Relaxed structures from a DFT study of interstitial Cl in HfSiO4 (I41/amd)

They can include metastable forms and reference structures, such as a clean host or a free molecule. Learned potentials proposed many of the starting structures, and made any amorphous part.

A periodic cell (ClHf16O64Si16, charge +2, net moment 1 μB), relaxed in DD-RSH-CAM:
97
Lattice="6.5812 -6.5812 5.9708 6.5812 6.5812 5.9708 -6.5812 -6.5812 5.9708" pbc="T T T"
Cl 1.821 0.371 1.681
O 1.171 -1.898 2.67
O -1.229 -1.728 2.67
Si -0.019 -1.711 3.743
Hf 3.389 1.721 3.846
O 3.253 -0.434 4.075
O 3.317 -2.863 4.167
O 0.014 -0.433 4.744
O -0.015 -2.865 4.864
Hf 0.049 -4.948 5.212
Si 3.278 -1.614 5.208
O 4.516 -4.963 5.649
O 2.109 -4.944 5.646
O -4.419 -4.767 5.567
O -1.998 -4.806 5.573
O 2.082 1.64 5.621
O 4.484 1.644 5.656
O 2.077 -1.623 6.288
O 4.488 -1.599 6.278
Si -3.181 -4.689 6.593
Si 3.306 -4.935 6.727
Hf 0 -1.668 6.732
Hf 6.571 -1.635 6.706
Si 3.262 1.642 6.73
Hf 6.512 4.794 6.737
O -0.023 -6.141 7.132
O 6.511 -3.747 7.075
O 6.601 0.407 7.129
O 6.559 2.781 7.107
O 0.013 -3.73 7.165
O 6.428 -6.197 7.354
O -3.071 -6.078 7.628
O 3.307 -6.128 7.812
O -3.245 -3.699 7.829
O 3.295 -3.721 7.784
O 3.274 0.441 7.797
O 3.268 2.852 7.788
Hf -3.259 -8.422 8.233
Hf 3.276 -8.214 8.231
Si 0.001 -4.943 8.212
Si 6.392 -4.821 8.232
Hf 3.284 -1.643 8.209
Si 6.59 1.599 8.211
O -1.218 -8.245 8.624
O 1.19 -8.217 8.618
O 5.374 -1.673 8.623
O 7.783 -1.675 8.627
O 1.204 -1.628 8.648
O -1.207 -1.621 8.659
O 7.741 -4.774 9.228
O -1.208 -4.949 9.297
O 1.187 -4.949 9.301
O 5.387 1.618 9.264
O 7.797 1.622 9.285
O 5.316 -4.823 9.375
Si -0.007 -8.222 9.691
Hf 3.239 -4.926 9.716
Si 6.578 -1.668 9.704
Si 0.004 -1.625 9.732
Hf 9.867 1.609 9.738
Hf 3.313 1.667 9.657
O 3.293 -9.402 10.099
O 3.281 -7 10.131
O 3.267 -2.852 10.11
O 9.865 -0.445 10.137
O 9.872 -2.846 10.158
O 3.297 -0.423 10.162
O -0.011 -9.431 10.756
O -0.012 -7.023 10.769
O -0.028 -2.859 10.787
O 6.606 -2.883 10.777
O 6.568 -0.464 10.782
O 0.031 -0.437 10.847
Hf -0.014 -11.479 11.117
Si 3.287 -8.211 11.194
Hf 0.017 -4.965 11.198
Si 3.289 -1.664 11.195
Si 9.857 -1.633 11.223
Hf 6.522 -4.957 11.271
O 4.475 -4.96 11.649
O 2.071 -4.944 11.63
O 2.081 -8.24 12.27
O 4.49 -8.225 12.278
O 2.084 -1.747 12.281
O 4.483 -1.712 12.287
O 11.064 -1.652 12.288
O 8.655 -1.63 12.286
Si 3.27 -4.987 12.7
Hf 6.582 -1.647 12.682
O 6.565 -6.149 13.099
O 6.565 -3.746 13.11
O 3.271 -6.169 13.782
O 3.296 -3.801 13.798
Hf 3.289 -8.198 14.196
Si 6.576 -4.95 14.18
O 7.775 -4.95 15.252
O 5.375 -4.949 15.263

A periodic cell (ClHf16O64Si16, charge +1), relaxed in DD-RSH-CAM:
97
Lattice="6.5812 -6.5812 5.9708 6.5812 6.5812 5.9708 -6.5812 -6.5812 5.9708" pbc="T T T"
O 1.161 -1.907 2.668
O -1.228 -1.7 2.663
Si -0.023 -1.696 3.741
Hf 3.289 1.7 3.816
O 3.238 -0.443 4.077
O 3.316 -2.864 4.16
O 0.007 -0.436 4.757
O -0.023 -2.856 4.857
Hf 0.047 -4.93 5.217
Si 3.276 -1.622 5.204
O -4.404 -4.735 5.538
O 2.117 -4.942 5.636
O -2.006 -4.789 5.565
O 4.474 1.622 5.639
O 4.534 -4.971 5.661
O 2.081 1.633 5.663
O 2.077 -1.628 6.288
O 4.486 -1.611 6.276
Si -3.185 -4.742 6.613
Si 3.312 -4.938 6.723
Hf -0.005 -1.645 6.725
Hf 6.569 -1.644 6.714
Si 3.281 1.633 6.736
Hf 6.539 4.788 6.732
O -0.024 -6.129 7.134
O 6.557 -3.751 7.111
O 6.599 0.402 7.131
O 6.533 2.776 7.103
O 0.001 -3.718 7.161
O 6.531 -6.181 7.364
Cl -4.719 -6.254 7.555
O -2.947 -6.094 7.623
O 3.289 -6.135 7.803
O -3.28 -3.707 7.822
O 3.283 -3.721 7.77
O 3.292 0.434 7.809
O 3.29 2.848 7.791
Hf -3.282 -8.395 8.21
Hf 3.275 -8.218 8.223
Si -0.022 -4.931 8.216
Hf 3.28 -1.651 8.209
Si 6.592 1.597 8.209
Si 6.503 -4.807 8.313
O -1.224 -8.253 8.626
O 1.187 -8.217 8.624
O 5.372 -1.652 8.621
O 7.778 -1.664 8.645
O 1.199 -1.631 8.649
O -1.211 -1.603 8.658
O -1.228 -4.93 9.3
O 1.177 -4.944 9.296
O 5.291 -4.862 9.331
O 5.394 1.619 9.269
O 7.803 1.636 9.275
O 7.684 -4.699 9.418
Si -0.014 -8.228 9.693
Hf 3.245 -4.934 9.708
Si -0.002 -1.622 9.731
Si 6.565 -1.639 9.714
Hf 9.879 1.613 9.726
Hf 3.317 1.665 9.668
O 3.297 -9.395 10.087
O 3.271 -7.004 10.131
O 3.304 -2.861 10.074
O 9.864 -0.445 10.138
O 9.877 -2.848 10.155
O 3.271 -0.437 10.181
O -0.013 -9.435 10.763
O -0.019 -7.029 10.77
O -0.051 -2.861 10.776
O 6.526 -2.812 10.826
O 6.572 -0.423 10.776
O 0.043 -0.44 10.856
Hf 0.011 -11.479 11.136
Si 3.281 -8.216 11.194
Hf -0.009 -4.962 11.182
Hf 6.546 -4.914 11.231
Si 3.277 -1.702 11.19
Si 9.86 -1.639 11.221
O 4.47 -4.955 11.63
O 2.061 -4.944 11.628
O 2.074 -1.909 12.243
O 2.074 -8.239 12.269
O 4.482 -8.23 12.279
O 4.471 -1.707 12.285
O 8.653 -1.637 12.282
O 11.069 -1.646 12.286
Si 3.272 -4.981 12.69
Hf 6.565 -1.637 12.685
O 6.57 -6.145 13.098
O 6.57 -3.733 13.117
O 3.268 -6.171 13.773
O 3.319 -3.803 13.801
Hf 3.284 -8.208 14.2
Si 6.579 -4.947 14.175
O 7.782 -4.946 15.247
O 5.387 -4.956 15.271

A periodic cell (ClHf16O64Si16, net moment 1 μB), relaxed in DD-RSH-CAM:
97
Lattice="6.5812 -6.5812 5.9708 6.5812 6.5812 5.9708 -6.5812 -6.5812 5.9708" pbc="T T T"
O -1.183 -1.668 2.681
O 1.222 -1.668 2.678
Si 0.016 -1.7 3.745
Hf 3.301 1.604 3.757
O 3.308 -0.472 4.12
O 3.271 -2.87 4.152
O 0.005 -2.898 4.819
O 0.005 -0.514 4.843
Hf -0.013 -4.957 5.233
Si 3.274 -1.657 5.215
O 4.481 -4.961 5.662
O -4.504 -4.918 5.657
O -2.092 -4.925 5.666
O 2.07 -4.939 5.672
O 2.118 1.389 5.652
O 4.508 1.627 5.667
O 2.073 -1.652 6.297
O 4.482 -1.649 6.263
Si -3.302 -4.93 6.737
Si 3.282 -4.93 6.742
Hf -0.007 -1.671 6.746
Hf 6.561 -1.631 6.71
Si 3.289 1.604 6.73
Hf 6.634 4.93 6.725
O 6.622 -6.157 7.113
O 6.605 0.468 7.112
O -0.009 -6.129 7.164
O -0.013 -3.734 7.155
O 6.516 -3.742 7.188
O 6.593 2.859 7.157
O 3.245 2.865 7.745
O -3.286 -6.143 7.802
O -3.316 -3.738 7.835
O 3.303 -3.709 7.798
O 3.288 0.446 7.847
O 3.303 -6.097 7.858
Hf -3.283 -8.238 8.218
Hf 3.338 -8.194 8.238
Si 6.56 -4.987 8.222
Si -0.005 -4.923 8.237
Hf 3.265 -1.632 8.195
Si 6.575 1.643 8.216
O 5.314 -1.382 8.492
O 1.204 -8.239 8.648
O -1.197 -1.642 8.627
O 1.199 -1.646 8.627
O 7.711 -1.615 8.61
O -1.197 -8.215 8.667
O 5.351 -5.186 9.274
O 7.773 -5.012 9.288
O -1.209 -4.95 9.305
O 1.203 -4.933 9.296
O 5.365 1.647 9.289
O 7.769 1.612 9.307
Si 6.438 -1.579 9.618
Si 0.01 -8.238 9.739
Hf 3.287 -4.941 9.71
Si 0.003 -1.648 9.71
Hf 3.27 1.641 9.709
Hf 9.86 1.642 9.719
O 3.295 -9.446 10.13
O 3.268 -7.04 10.147
O 3.271 -2.84 10.121
O 9.895 -0.426 10.109
O 10.08 -2.813 10.165
O 3.296 -0.432 10.159
O 5.781 -2.96 10.265
O -0.003 -9.446 10.799
O 0.021 -7.025 10.793
O 0.025 -2.854 10.782
O 6.511 -0.487 10.809
O 0.024 -0.442 10.774
Cl 7.731 -2.932 11.036
Hf -0.014 -11.535 11.215
Si 3.28 -8.249 11.215
Hf 6.5 -5.075 11.189
Hf 0 -4.929 11.214
Si 3.323 -1.649 11.213
Si 9.988 -1.572 11.237
O 4.462 -4.997 11.618
O 2.074 -4.927 11.62
O 2.079 -8.258 12.29
O 4.488 -8.248 12.29
O 2.12 -1.659 12.29
O 4.514 -1.643 12.318
O 11.187 -1.609 12.299
O 8.853 -1.339 12.396
Si 3.266 -4.955 12.701
Hf 6.587 -1.583 12.812
O 6.541 -6.155 13.117
O 6.455 -3.735 13.143
O 3.265 -6.157 13.771
O 3.288 -3.75 13.774
Hf 3.287 -8.231 14.208
Si 6.54 -4.942 14.195
O 5.355 -4.968 15.292
O 7.763 -4.931 15.256

A periodic cell (ClHf16O64Si16, charge -1), relaxed in DD-RSH-CAM:
97
Lattice="6.5812 -6.5812 5.9708 6.5812 6.5812 5.9708 -6.5812 -6.5812 5.9708" pbc="T T T"
O 1.177 -1.666 2.645
O -1.227 -2.29 2.808
Si -0.027 -1.781 3.738
Hf 3.295 1.627 3.717
O 3.307 -2.853 4.146
O 3.289 -0.453 4.132
O -0.081 -0.502 4.753
O 0.141 -2.892 4.898
Hf 0.019 -4.955 5.231
Si 3.296 -1.649 5.221
O -4.383 -4.81 5.522
O 2.087 -4.879 5.584
O 2.09 1.609 5.637
O 4.498 1.642 5.64
O 4.485 -4.988 5.675
O -2.03 -4.929 5.651
O 2.101 -1.623 6.306
O 4.505 -1.632 6.29
Si -3.27 -4.935 6.689
Si 3.232 -4.93 6.716
Hf 0.009 -1.659 6.708
Hf 6.58 -1.64 6.711
Si 3.288 1.626 6.71
Hf 6.629 4.89 6.71
O 7.226 -5.916 6.985
O 0.013 -6.145 7.147
O 6.531 -3.672 7.128
O 6.582 0.426 7.127
O 6.66 2.806 7.078
O 0.023 -3.732 7.172
O -3.249 -6.153 7.756
O 2.878 -6.078 7.786
O -3.306 -3.744 7.78
O 3.31 -3.711 7.782
O 3.317 0.423 7.784
O 3.241 2.817 7.797
Cl 5.246 -6.636 7.965
Hf 3.315 -8.262 8.222
Hf -3.286 -8.233 8.204
Si 0.012 -4.943 8.226
Si 6.648 -4.9 8.185
Hf 3.302 -1.64 8.214
Si 6.604 1.636 8.198
O 1.208 -8.252 8.619
O -1.205 -8.232 8.626
O -1.207 -1.658 8.629
O 7.789 -1.651 8.623
O 1.209 -1.621 8.633
O 5.377 -1.624 8.652
O -1.211 -4.954 9.282
O 1.183 -4.889 9.34
O 7.808 -4.934 9.321
O 5.406 1.594 9.28
O 7.813 1.636 9.259
O 5.458 -4.619 9.367
Si 0.007 -8.234 9.693
Hf 3.285 -4.912 9.701
Si -0.001 -1.642 9.703
Si 6.595 -1.647 9.712
Hf 9.897 1.627 9.716
Hf 3.326 1.663 9.682
O 3.211 -9.419 10.11
O 3.322 -7.013 10.118
O 9.841 -2.881 10.083
O 3.278 -2.843 10.116
O 9.884 -0.475 10.133
O 3.298 -0.431 10.133
O 0.009 -9.43 10.77
O 0.008 -7.024 10.761
O 0.026 -2.856 10.766
O 6.647 -2.817 10.823
O -0.023 -0.456 10.803
O 6.614 -0.436 10.781
Hf 0.088 -11.505 11.204
Si 3.286 -8.224 11.188
Hf 0.008 -4.944 11.191
Hf 6.578 -4.927 11.166
Si 9.876 -1.705 11.188
Si 3.313 -1.645 11.193
O 2.107 -4.953 11.606
O 4.501 -4.945 11.615
O 11.083 -1.844 12.233
O 4.494 -8.275 12.261
O 2.087 -8.2 12.271
O 2.114 -1.684 12.271
O 4.52 -1.656 12.26
O 8.683 -1.677 12.272
Si 3.303 -4.949 12.692
Hf 6.611 -1.652 12.693
O 6.572 -6.161 13.088
O 6.585 -3.746 13.107
O 3.305 -6.157 13.765
O 3.305 -3.74 13.763
Hf 3.29 -8.243 14.174
Si 6.58 -4.961 14.171
O 5.379 -4.954 15.249
O 7.792 -4.98 15.24

A periodic cell (ClHf16O64Si16, charge -2, net moment 1 μB), relaxed in DD-RSH-CAM:
97
Lattice="6.5812 -6.5812 5.9708 6.5812 6.5812 5.9708 -6.5812 -6.5812 5.9708" pbc="T T T"
O -1.19 -2.208 2.745
O 1.202 -1.636 2.671
Si -0.021 -1.747 3.735
Hf 3.31 1.619 3.722
O 3.315 -2.861 4.138
O 3.301 -0.459 4.143
O -0.068 -0.485 4.772
O 0.11 -2.878 4.882
Hf 0.018 -4.944 5.218
Si 3.3 -1.662 5.219
O -4.398 -4.843 5.547
O -2.034 -4.93 5.644
O 2.085 -4.853 5.556
O 2.105 1.61 5.637
O 4.511 1.62 5.636
O 4.477 -5.031 5.665
O 4.504 -1.661 6.296
O 2.102 -1.648 6.3
Si 3.216 -4.983 6.703
Si -3.264 -4.94 6.692
Hf 0.006 -1.651 6.704
Hf 6.582 -1.652 6.715
Si 3.307 1.606 6.709
Hf 6.601 4.982 6.758
O 7.124 -6.006 6.977
O -0.005 -6.138 7.134
O 6.576 -3.705 7.109
O 6.585 0.414 7.138
O 6.657 2.812 7.075
O 0.027 -3.732 7.159
O 2.754 -6.152 7.693
O -3.247 -6.157 7.756
O 3.327 -3.76 7.768
O -3.287 -3.748 7.781
O 3.316 0.396 7.778
O 3.278 2.793 7.79
Hf 3.289 -8.254 8.206
Hf -3.29 -8.239 8.189
Cl 5.1 -6.443 8.205
Si 0.026 -4.941 8.224
Si 6.625 -4.919 8.204
Hf 3.306 -1.671 8.22
Si 6.603 1.645 8.185
O 1.175 -8.266 8.618
O -1.223 -8.228 8.63
O -1.204 -1.654 8.614
O 7.796 -1.668 8.629
O 1.211 -1.643 8.623
O 5.387 -1.629 8.652
O 7.811 1.646 9.25
O -1.205 -4.958 9.271
O 7.838 -4.968 9.299
O 1.193 -4.886 9.333
O 5.406 1.614 9.274
O 5.538 -4.418 9.431
Si -0.013 -8.237 9.7
Hf 3.364 -4.944 9.652
Si 0 -1.654 9.697
Si 6.603 -1.645 9.717
Hf 9.892 1.626 9.702
Hf 3.323 1.655 9.679
O 3.238 -9.447 10.119
O 3.246 -7.04 10.129
O 9.885 -2.878 10.096
O 3.285 -2.835 10.101
O 9.856 -0.475 10.121
O 3.301 -0.432 10.13
O -0.01 -9.439 10.771
O 0.001 -7.032 10.772
O -0.009 -2.857 10.756
O -0.015 -0.444 10.759
O 6.613 -0.416 10.765
O 6.701 -2.779 10.863
Hf 0.073 -11.529 11.21
Si 3.273 -8.243 11.187
Hf 0.04 -4.923 11.191
Hf 6.595 -4.89 11.169
Si 9.882 -1.69 11.193
Si 3.312 -1.65 11.189
O 2.105 -4.97 11.623
O 4.519 -4.977 11.621
O 4.531 -1.661 12.249
O 4.488 -8.268 12.257
O 2.083 -8.24 12.282
O 2.128 -1.677 12.277
O 8.678 -1.725 12.261
O 11.085 -1.714 12.25
Si 3.308 -4.963 12.683
Hf 6.617 -1.64 12.702
O 6.59 -6.164 13.103
O 6.579 -3.746 13.11
O 3.308 -6.166 13.766
O 3.32 -3.751 13.756
Hf 3.294 -8.249 14.173
Si 6.585 -4.959 14.175
O 5.38 -4.954 15.248
O 7.798 -4.965 15.24

A periodic cell (ClHf16O64Si16, charge -3), relaxed in DD-RSH-CAM:
97
Lattice="6.5812 -6.5812 5.9708 6.5812 6.5812 5.9708 -6.5812 -6.5812 5.9708" pbc="T T T"
O -1.229 -1.654 2.64
O 1.176 -1.672 2.654
Si -0.025 -1.658 3.708
Hf 3.213 1.604 3.776
O 3.301 -2.888 4.128
O 3.255 -0.465 4.183
O -0.018 -2.884 4.731
O -0.026 -0.461 4.793
Hf 0.008 -4.951 5.148
Si 3.291 -1.7 5.222
O -2.101 -4.897 5.412
O 4.539 -4.94 5.641
O -4.408 -4.96 5.669
O 2.117 -4.961 5.657
O 2.057 1.607 5.686
O 4.463 1.598 5.699
O 2.065 -1.759 6.246
O 4.507 -1.692 6.262
Si 3.336 -4.946 6.726
Hf -0.043 -1.653 6.685
Hf 6.557 -1.671 6.707
Hf 6.555 4.9 6.684
Si -3.08 -4.94 6.807
Si 3.264 1.609 6.761
O -0.208 -6.153 7.002
O -0.132 -3.742 7.018
O 6.62 -6.174 7.122
O 6.616 -3.767 7.132
O 6.625 0.427 7.11
O 6.593 2.828 7.154
O -3.539 -6.189 7.837
O 3.413 -6.164 7.77
Si -1.027 -4.921 7.761
O -3.55 -3.69 7.832
O 3.349 -3.741 7.809
O 3.283 0.398 7.804
O 3.26 2.836 7.795
Hf -3.334 -8.224 8.166
Hf 3.259 -8.218 8.217
Si 6.648 -4.975 8.188
Si 6.618 1.61 8.196
Hf 3.153 -1.687 8.312
O 1.073 -1.238 8.31
O 5.405 -1.625 8.549
O -1.236 -8.209 8.627
O 1.175 -8.188 8.625
O 7.8 -1.655 8.629
O -1.133 -1.806 8.669
Cl 1.225 -5.105 9.095
O 5.397 1.606 9.215
O 5.454 -5.026 9.269
O 7.77 -4.959 9.336
O 7.82 1.608 9.27
O -1.301 -4.962 9.379
Si -0.027 -8.231 9.7
Si 0.266 -1.752 9.7
Si 6.565 -1.674 9.663
Hf 3.29 1.592 9.719
Hf 9.915 1.625 9.718
Hf 3.508 -4.881 9.771
O 1.862 -2.339 9.998
O 3.241 -9.418 10.092
O 3.346 -7.021 10.135
O 3.351 -0.477 10.129
O 9.89 -0.47 10.136
O 3.967 -2.951 10.21
O 9.824 -2.888 10.183
O 0.011 -9.47 10.743
O 6.566 -0.465 10.725
O -0.061 -7.052 10.8
O 6.611 -2.864 10.767
O 0.082 -0.497 10.782
O -0.242 -2.895 10.853
Si 3.146 -1.816 11.092
Hf 0.107 -11.574 11.196
Si 3.257 -8.237 11.191
Hf -0.079 -4.926 11.244
Hf 6.584 -4.938 11.218
Si 9.841 -1.661 11.223
O 2.111 -4.899 11.624
O 4.526 -5.032 11.663
O 2.045 -8.2 12.24
O 4.448 -8.278 12.287
O 2.063 -1.763 12.344
O 11.029 -1.655 12.305
O 4.391 -1.633 12.287
O 8.622 -1.615 12.278
Hf 6.474 -1.62 12.648
Si 3.292 -4.983 12.712
O 6.477 -6.076 13.031
O 6.57 -3.702 13.13
O 3.292 -6.19 13.777
O 3.327 -3.789 13.786
Hf 3.331 -8.289 14.227
Si 6.564 -4.941 14.169
O 7.779 -4.964 15.239
O 5.386 -4.979 15.263

A periodic cell (ClHf16O64Si16, charge +3, net moment 2 μB), relaxed in DD-RSH-CAM:
97
Lattice="6.5812 -6.5812 5.9708 6.5812 6.5812 5.9708 -6.5812 -6.5812 5.9708" pbc="T T T"
Cl 1.642 0.157 1.491
O -1.205 -1.697 2.632
O 1.23 -1.81 2.72
Si -0.103 -1.645 3.787
Hf 3.303 1.717 3.819
O 3.277 -0.442 4.079
O 3.354 -2.847 4.163
O 0.007 -2.842 4.819
O -0.028 -0.397 4.76
Hf 0.048 -4.929 5.214
Si 3.291 -1.609 5.22
O 4.526 -4.961 5.644
O 2.117 -4.929 5.63
O -4.431 -4.804 5.594
O -2.009 -4.825 5.582
O 2.093 1.655 5.643
O 4.488 1.667 5.644
O 2.08 -1.611 6.28
O 4.499 -1.597 6.286
Si -3.187 -4.79 6.628
Hf 6.365 4.79 6.63
Si 3.31 -4.924 6.719
Hf 6.585 -1.623 6.728
Si 3.284 1.658 6.732
Hf 0.004 -1.631 6.75
O -0.015 -6.126 7.126
O 6.557 -3.754 7.091
O 0.004 -3.709 7.149
O 6.594 0.437 7.123
O 6.581 2.836 7.12
O 6.418 -6.206 7.336
O -3.129 -6.208 7.589
O 3.306 -6.127 7.799
O -3.266 -3.756 7.833
O 3.287 -3.709 7.775
O 3.291 0.457 7.803
O 3.291 2.876 7.787
Hf 3.256 -8.201 8.231
Si -0.019 -4.923 8.206
Hf 3.287 -1.631 8.175
Si 6.592 1.626 8.206
Hf -3.075 -8.372 8.294
Si 6.477 -4.785 8.298
O -1.14 -8.229 8.641
O 1.231 -8.198 8.626
O 7.78 -1.651 8.618
O -1.208 -1.597 8.638
O 1.212 -1.611 8.645
O 5.37 -1.647 8.622
O -1.235 -4.96 9.281
O 1.174 -4.929 9.296
O 5.299 -4.824 9.343
O 7.721 -4.802 9.331
O 5.392 1.653 9.264
O 7.805 1.673 9.27
Si 0.064 -8.206 9.718
Hf 3.244 -4.929 9.71
Si 0 -1.609 9.705
Si 6.577 -1.627 9.697
Hf 9.871 1.613 9.72
Hf 3.318 1.691 9.662
O 3.303 -9.393 10.099
O 3.294 -7 10.129
O 3.285 -2.842 10.106
O 9.85 -2.834 10.124
O 9.85 -0.432 10.111
O 3.319 -0.397 10.165
O 0.023 -9.415 10.772
O 0.023 -7.013 10.785
O -0.063 -2.847 10.761
O 6.568 -2.812 10.797
O 0.015 -0.442 10.846
O 6.578 -0.418 10.766
Hf -0.012 -11.446 11.106
Si 3.395 -1.646 11.138
Si 3.295 -8.209 11.199
Hf 0.001 -4.968 11.176
Hf 6.555 -4.889 11.233
Si 9.809 -1.625 11.177
O 2.068 -4.909 11.625
O 4.48 -4.929 11.631
O 2.06 -1.811 12.203
O 2.093 -8.232 12.278
O 4.502 -8.229 12.274
O 4.497 -1.697 12.294
O 8.642 -1.616 12.27
O 11.013 -1.648 12.254
Si 3.28 -4.956 12.689
Hf 6.618 -1.619 12.662
O 6.581 -6.124 13.092
O 6.581 -3.705 13.109
O 3.279 -6.144 13.773
O 3.292 -3.745 13.776
Hf 3.287 -8.205 14.17
Si 6.588 -4.923 14.164
O 5.384 -4.913 15.252
O 7.779 -4.925 15.253

A periodic cell (ClHf16O64Si16, charge +5), relaxed in HSE06:
97
Lattice="6.5812 -6.5812 5.9708 6.5812 6.5812 5.9708 -6.5812 -6.5812 5.9708" pbc="T T T"
O -1.224 -1.863 2.629
O 1.18 -1.661 2.597
Si 0.006 -1.716 3.713
Hf 3.365 1.547 3.841
O 3.219 -2.886 4.124
O 3.269 -0.475 4.152
O -0.065 -0.377 4.645
O 0.052 -2.861 4.841
Hf 0.013 -4.947 5.222
Si 3.238 -1.693 5.211
O -4.532 -5.122 5.622
O 4.579 -4.761 5.613
O 2.119 -5.038 5.664
O -2.083 -4.88 5.671
O 2.111 1.583 5.667
O 4.522 1.574 5.666
O 4.46 -1.737 6.273
O 2.053 -1.644 6.308
Si 3.349 -4.756 6.618
Hf 6.496 -1.591 6.555
Si -3.318 -5.037 6.67
Hf 0.014 -1.674 6.719
Si 3.313 1.561 6.742
Hf 6.595 4.727 6.693
O 6.822 -3.671 7.002
O -0.024 -6.149 7.095
O 0.015 -3.726 7.139
O 6.582 2.754 7.104
O 6.621 0.365 7.154
O 6.248 -6.155 7.302
O 3.797 -6.137 7.699
O -3.681 -3.705 7.676
O 3.155 -3.768 7.847
O 3.328 0.378 7.816
O 3.293 2.768 7.814
O -3.267 -6.113 7.852
Hf 3.24 -8.438 8.18
Hf -3.299 -8.234 8.196
Si -0.039 -4.951 8.182
Si 7.876 -3.652 8.187
Hf 3.269 -1.639 8.218
Si 6.598 1.577 8.23
Cl 5.289 -6.059 8.389
O -1.223 -8.224 8.574
O 1.215 -8.172 8.571
O 5.386 -1.673 8.553
O -1.175 -1.635 8.622
O 1.221 -1.608 8.65
O 7.804 -2.049 8.694
O 5.256 -4.718 8.984
O 1.166 -5.029 9.281
O -1.241 -4.892 9.264
O 7.842 -4.752 9.335
O 5.389 1.621 9.307
O 7.818 1.624 9.289
Si -0.012 -8.199 9.625
Si 6.477 -1.7 9.723
Si 0.024 -1.617 9.736
Hf 3.319 1.608 9.714
Hf 9.886 1.656 9.662
Hf 3.074 -4.829 9.841
O 3.331 -6.985 10.026
O 3.209 -9.443 10.131
O 9.933 -2.892 10.056
O 3.278 -2.837 10.14
O 9.896 -0.453 10.088
O 3.335 -0.437 10.106
O 0.013 -9.411 10.689
O -0.065 -7.002 10.726
O 6.635 -0.464 10.723
O 0.035 -2.889 10.759
O 6.437 -2.912 10.78
O -0.027 -0.438 10.863
Hf 0.042 -11.458 11.065
Si 3.27 -8.181 11.166
Hf -0.026 -4.962 11.196
Si 9.895 -1.691 11.159
Si 3.288 -1.611 11.209
Hf 6.651 -4.941 11.263
O 4.502 -4.937 11.536
O 2.065 -4.912 11.646
O 4.497 -8.226 12.256
O 2.07 -8.104 12.269
O 8.683 -1.684 12.251
O 11.09 -1.728 12.265
O 2.068 -1.62 12.272
O 4.495 -1.603 12.273
Si 3.339 -4.906 12.674
Hf 6.562 -1.644 12.664
O 6.59 -6.159 13.059
O 6.623 -3.739 13.087
O 3.334 -3.71 13.746
O 3.329 -6.116 13.754
Hf 3.434 -8.096 14.155
Si 6.603 -4.957 14.151
O 5.392 -4.965 15.225
O 7.811 -4.955 15.232

A periodic cell (ClHf16O64Si16, charge -1), relaxed in HSE06:
97
Lattice="6.5812 -6.5812 5.9708 6.5812 6.5812 5.9708 -6.5812 -6.5812 5.9708" pbc="T T T"
O -1.21 -1.639 2.662
O 1.211 -1.636 2.672
Si -0.007 -1.641 3.741
Hf 3.318 1.643 3.737
O 3.344 -0.456 4.091
O 3.274 -2.861 4.152
O -0.004 -2.857 4.812
O -0.025 -0.431 4.815
Hf -0.007 -4.933 5.227
Si 3.285 -1.632 5.209
O -4.518 -4.92 5.639
O -2.089 -4.919 5.64
O 2.136 1.211 5.646
O 4.487 -4.954 5.652
O 2.069 -4.89 5.676
O 4.518 1.669 5.652
O 2.076 -1.635 6.29
O 4.502 -1.622 6.266
Si -3.304 -4.922 6.713
Si 3.292 -4.918 6.747
Hf -0.008 -1.613 6.712
Hf 6.57 -1.634 6.724
Si 3.29 1.588 6.716
Hf 6.587 4.932 6.723
O -0.04 -6.117 7.13
O 6.611 -6.146 7.133
O -0.01 -3.7 7.142
O 6.53 -3.726 7.143
O 6.604 0.449 7.127
O 6.592 2.865 7.144
O -3.311 -6.124 7.802
O -3.3 -3.719 7.794
O 3.302 -3.672 7.789
O 3.231 2.853 7.756
O 3.427 -6.034 7.918
O 3.347 0.44 7.853
Hf -3.293 -8.221 8.212
Hf 3.299 -8.142 8.204
Si 0.003 -4.913 8.21
Si 6.585 -4.941 8.217
Hf 3.271 -1.623 8.205
Si 6.577 1.65 8.214
O 5.333 -1.499 8.534
O 1.199 -8.257 8.598
O -1.213 -8.201 8.636
O -1.179 -1.575 8.578
O 1.214 -1.61 8.621
O 7.738 -1.737 8.683
O -1.2 -4.95 9.292
O 5.386 -5.02 9.298
O 1.223 -4.93 9.273
O 7.801 -4.899 9.292
O 7.779 1.642 9.304
O 5.364 1.663 9.289
Si 0.006 -8.23 9.7
Hf 3.311 -4.903 9.732
Si 6.448 -1.676 9.697
Si -0.003 -1.63 9.693
Hf 9.853 1.648 9.712
Hf 3.27 1.67 9.688
O 10.203 -2.775 10.037
O 3.272 -9.434 10.123
O 3.241 -7.011 10.135
O 3.235 -2.825 10.122
O 3.282 -0.406 10.145
O 9.87 -0.417 10.08
O 5.918 -2.877 10.632
O -0.012 -9.44 10.778
O 0.029 -7.011 10.771
O 0.021 -2.855 10.754
O 6.568 -0.463 10.788
O -0.007 -0.432 10.786
Hf -0.016 -11.517 11.196
Si 3.265 -8.228 11.206
Hf 0.006 -4.925 11.195
Hf 6.545 -4.911 11.191
Si 3.284 -1.622 11.207
Si 9.899 -1.581 11.221
Cl 8.171 -2.981 11.435
O 4.469 -4.994 11.608
O 2.061 -4.908 11.619
O 2.059 -8.239 12.292
O 4.488 -8.226 12.269
O 11.133 -1.692 12.283
O 2.067 -1.643 12.281
O 4.461 -1.557 12.328
O 8.876 -0.982 12.421
Si 3.27 -4.939 12.695
Hf 6.549 -1.601 12.691
O 6.551 -6.129 13.102
O 6.372 -3.717 13.141
O 3.25 -6.145 13.768
O 3.287 -3.722 13.765
Hf 3.299 -8.226 14.206
Si 6.52 -4.93 14.188
O 7.759 -4.922 15.242
O 5.338 -4.968 15.295
